Relaxed structures: BiNbO4

In BiNbO4, one Bi atom in 4 (6-fold site) was replaced by Sr or Lu. All runs used one cell of 24 atoms, in which the atoms and the lattice relaxed.

Sr substituting for Bi (6-fold site) in BiNbO4 (P-1), 1 in 4, spin-polarized, relaxed in HSE06:
24
Lattice="5.5613 -0.2653 0.0214 0.0172 7.7793 -0.0272 -0.0309 1.7318 7.5613" pbc="T T T"
O 4.273 2.113 0.429
Sr 1.219 1.596 0.702
O 2.988 6.719 1.012
Nb 1.449 5.642 1.378
O 0.243 7.135 1.364
O 2.465 3.878 1.613
O 5.345 4.27 1.941
Nb 4.017 3.084 2.347
O 2.683 1.369 2.735
O 5.333 1.53 2.86
Bi 4.164 7.419 2.915
O 1.847 5.897 3.43
O 3.803 3.514 4.128
Bi 1.411 1.694 4.54
O 0.232 7.66 4.792
Nb 1.561 6.144 5.243
O 2.809 7.911 5.167
O 0.329 4.81 5.661
O 3.177 5.432 5.98
Nb 4.088 3.682 6.119
O 5.181 1.969 6.162
O 2.459 2.691 6.237
Bi 4.379 7.84 6.754
O 1.116 6.952 7.153

Sr substituting for Bi (6-fold site) in BiNbO4 (P-1), 1 in 4, spin-polarized, relaxed in PBEsol:
24
Lattice="5.4934 -0.2339 0.0286 0.0559 7.6696 -0.1145 -0.0164 1.6219 7.6221" pbc="T T T"
O 4.415 2.32 0.4
Sr 1.213 1.496 0.743
O 2.965 6.498 0.91
O 0.24 7.009 1.235
Nb 1.407 5.432 1.322
O 2.363 3.705 1.584
O 5.244 4.332 2.167
Nb 3.978 2.992 2.423
O 2.71 1.258 2.659
Bi 4.14 7.225 2.837
O 5.263 1.533 2.859
O 1.938 5.844 3.332
O 3.533 3.391 4.193
Bi 1.474 1.811 4.597
O 0.231 7.478 4.764
O 2.796 7.802 5.131
Nb 1.569 6.034 5.151
O 0.403 4.584 5.411
O 3.234 5.435 5.996
O 5.224 1.935 6.236
Nb 4.11 3.655 6.198
O 2.576 2.607 6.45
Bi 4.396 7.68 6.696
O 0.973 6.635 7.143

Sr substituting for Bi (6-fold site) in BiNbO4 (P-1), 1 in 4, spin-polarized, relaxed in r2SCAN:
24
Lattice="5.5703 -0.2563 0.0245 0.0287 7.7576 -0.0244 -0.0242 1.7298 7.5928" pbc="T T T"
O 4.31 2.133 0.446
Sr 1.226 1.607 0.709
O 3.006 6.702 1.006
Nb 1.452 5.629 1.382
O 0.256 7.14 1.365
O 2.442 3.847 1.613
O 5.333 4.311 1.979
Nb 4.018 3.084 2.371
O 2.696 1.353 2.729
O 5.339 1.549 2.879
Bi 4.176 7.389 2.935
O 1.89 5.88 3.43
O 3.773 3.512 4.163
Bi 1.412 1.724 4.567
O 0.243 7.625 4.802
O 2.833 7.903 5.18
Nb 1.577 6.13 5.253
O 0.369 4.758 5.66
O 3.219 5.45 6.019
O 5.218 1.963 6.197
Nb 4.109 3.68 6.158
O 2.497 2.674 6.309
Bi 4.396 7.805 6.79
O 1.111 6.924 7.175

Lu substituting for Bi (6-fold site) in BiNbO4 (P-1), 1 in 4, relaxed in HSE06:
24
Lattice="5.4346 -0.2411 0.0292 0.0437 7.6122 -0.1376 -0.0201 1.5873 7.6787" pbc="T T T"
O 4.679 2.392 0.355
Lu 1.147 1.418 0.902
O 2.92 6.282 0.953
O 0.319 7.063 1.195
Nb 1.347 5.276 1.288
O 2.237 3.528 1.57
O 5.04 4.404 2.161
O 2.792 1.172 2.315
Nb 3.936 2.895 2.471
Bi 4.066 7.066 2.684
O 5.315 1.577 2.769
O 1.914 5.754 3.341
O 3.53 3.136 4.254
Bi 1.374 1.897 4.838
O 0.2 7.436 4.816
Nb 1.506 6.027 5.109
O 2.701 7.81 5.188
O 0.358 4.576 5.386
O 3.194 5.353 5.941
Nb 4.07 3.668 6.317
O 5.13 1.924 6.377
Bi 4.284 7.555 6.663
O 2.447 2.767 6.751
O 0.993 6.526 7.201

Lu substituting for Bi (6-fold site) in BiNbO4 (P-1), 1 in 4, relaxed in PBEsol:
24
Lattice="5.416 -0.2444 0.0306 0.0388 7.6069 -0.1718 -0.0202 1.5497 7.565" pbc="T T T"
O 4.675 2.421 0.387
Lu 1.095 1.399 0.847
O 2.906 6.289 0.863
O 0.316 7.041 1.152
Nb 1.331 5.29 1.269
O 2.202 3.492 1.485
O 5.004 4.429 2.158
O 2.687 1.177 2.345
Nb 3.891 2.899 2.381
O 5.257 1.545 2.747
Bi 4.012 7.068 2.704
O 1.981 5.682 3.238
O 3.488 3.132 4.203
O 0.222 7.39 4.642
Bi 1.389 1.861 4.671
Nb 1.512 5.982 5.031
O 2.739 7.76 5.011
O 0.376 4.503 5.247
O 3.209 5.346 5.875
Nb 4.057 3.617 6.203
O 5.165 1.912 6.334
Bi 4.286 7.522 6.582
O 2.458 2.715 6.676
O 0.956 6.474 7.033

Lu substituting for Bi (6-fold site) in BiNbO4 (P-1), 1 in 4, relaxed in r2SCAN:
24
Lattice="5.4396 -0.2402 0.0291 0.0456 7.6227 -0.1467 -0.0202 1.5798 7.6516" pbc="T T T"
O 4.705 2.413 0.375
Lu 1.133 1.409 0.885
O 2.925 6.3 0.916
O 0.322 7.071 1.186
Nb 1.344 5.289 1.281
O 2.227 3.515 1.536
O 5.035 4.431 2.169
O 2.761 1.172 2.329
Nb 3.93 2.902 2.448
Bi 4.057 7.073 2.702
O 5.312 1.571 2.772
O 1.955 5.736 3.304
O 3.52 3.142 4.25
Bi 1.373 1.893 4.784
O 0.21 7.437 4.754
Nb 1.51 6.024 5.086
O 2.724 7.816 5.133
O 0.368 4.554 5.34
O 3.211 5.368 5.929
Nb 4.074 3.663 6.296
O 5.159 1.925 6.381
Bi 4.287 7.563 6.655
O 2.458 2.758 6.75
O 0.981 6.523 7.147
